Relaxed structures: AuCuSn2

Films of AuCuSn2 with (001) faces were cut to different thicknesses. Each has the bulk's composition, and bare surfaces. Indices refer to the conventional cell of the ordered crystal (Pnnm). On the hexagonal axes of the simpler crystal in which Cu and Au aren't told apart, (001) is of the type {11-20}. The in-plane lattice was held at the bulk's, and all atoms relaxed.

The (001) surface of AuCuSn2 (Pnnm), 6.6 Å film, relaxed in PBE (GPAW):
12
Lattice="5.3434 0 0 0 7.3922 0 0 0 17.3891" pbc="T T F"
Sn 1.217 1.125 6.47
Sn 4.126 6.267 6.47
Au 0 3.696 6.634
Cu 2.672 3.696 6.704
Cu 0 0 8.695
Au 2.672 0 8.695
Sn 3.974 2.39 8.695
Sn 1.37 5.002 8.695
Cu 2.672 3.696 10.685
Au 0 3.696 10.755
Sn 1.217 1.125 10.919
Sn 4.126 6.267 10.919

The (001) surface of AuCuSn2 (Pnnm), 8.8 Å film, relaxed in PBE (GPAW):
16
Lattice="5.3434 0 0 0 7.3922 0 0 0 19.5836" pbc="T T F"
Sn 1.167 1.14 6.465
Sn 4.177 6.252 6.465
Au 0 3.696 6.627
Cu 2.672 3.696 6.679
Au 2.672 0 8.612
Cu 0 0 8.719
Sn 3.953 2.47 8.743
Sn 1.391 4.922 8.743
Sn 1.281 1.226 10.84
Sn 4.062 6.166 10.84
Cu 2.672 3.696 10.865
Au 0 3.696 10.972
Cu 0 0 12.905
Au 2.672 0 12.956
Sn 3.838 2.556 13.119
Sn 1.505 4.836 13.119
